Relaxed structures: Ta5MoC6

Shear strain was applied to Ta5MoC6 between [010] and [001]. The strain is the decrease of the right angle between them, in hundredths of a radian. Indices refer to the conventional cell of the ordered crystal (C2/m). On the cubic axes of the simpler crystal in which Mo and Ta aren't told apart, [001] is of the type <211> and [010] is of the type <110>. Only the atoms relaxed in the strained cells.

Ta5MoC6 (C2/m), unstable to distortion according to a learned potential, relaxed in PBEsol (VASP):
{"group": "C2/m", "cell": {"a": 16.254, "b": 3.131, "c": 5.419, "beta": 109.39}, "sites": [["C", "4i", 0.0829, 0.5, 0.4156], ["C", "4i", 0.0829, 0, 0.9172], ["C", "4i", 0.25, 0.5, 0.2498], ["Mo", "2c", 0, 0, 0.5], ["Ta", "2b", 0, 0.5, 0], ["Ta", "4i", 0.1648, 0.5, 0.8301], ["Ta", "4i", 0.1664, 0, 0.3343]]}

Ta5MoC6 (C2/m), +1.8% shear strain between [010] and [001], relaxed in PBEsol (VASP):
{"group": "P-1", "cell": {"a": 3.131, "b": 5.419, "c": 8.267, "alpha": 108.84, "beta": 100.57, "gamma": 91.03}, "sites": [["C", "2i", 0.0824, 0.9172, 0.1658], ["C", "2i", 0.2497, 0.7503, 0.5], ["C", "2i", 0.4165, 0.5844, 0.8343], ["Mo", "1c", 0, 0.5, 0], ["Ta", "1d", 0.5, 0, 0], ["Ta", "2i", 0.167, 0.3342, 0.3329], ["Ta", "2i", 0.3361, 0.1699, 0.6705]]}

Ta5MoC6 (C2/m), +3.6% shear strain between [010] and [001], relaxed in PBEsol (VASP):
{"group": "P-1", "cell": {"a": 3.132, "b": 5.42, "c": 8.258, "alpha": 108.66, "beta": 100.24, "gamma": 92.06}, "sites": [["C", "2i", 0.0819, 0.9172, 0.1658], ["C", "2i", 0.2493, 0.7503, 0.5], ["C", "2i", 0.4159, 0.5843, 0.8343], ["Mo", "1c", 0, 0.5, 0], ["Ta", "1d", 0.5, 0, 0], ["Ta", "2i", 0.1678, 0.3342, 0.3329], ["Ta", "2i", 0.337, 0.1698, 0.6705]]}

Ta5MoC6 (C2/m), +5.4% shear strain between [010] and [001], relaxed in PBEsol (VASP):
{"group": "P-1", "cell": {"a": 3.132, "b": 5.421, "c": 8.249, "alpha": 108.48, "beta": 99.92, "gamma": 93.09}, "sites": [["C", "2i", 0.0813, 0.9171, 0.1657], ["C", "2i", 0.2488, 0.7503, 0.4999], ["C", "2i", 0.4152, 0.5843, 0.8343], ["Mo", "1c", 0, 0.5, 0], ["Ta", "1d", 0.5, 0, 0], ["Ta", "2i", 0.1685, 0.3341, 0.333], ["Ta", "2i", 0.3381, 0.1695, 0.6706]]}
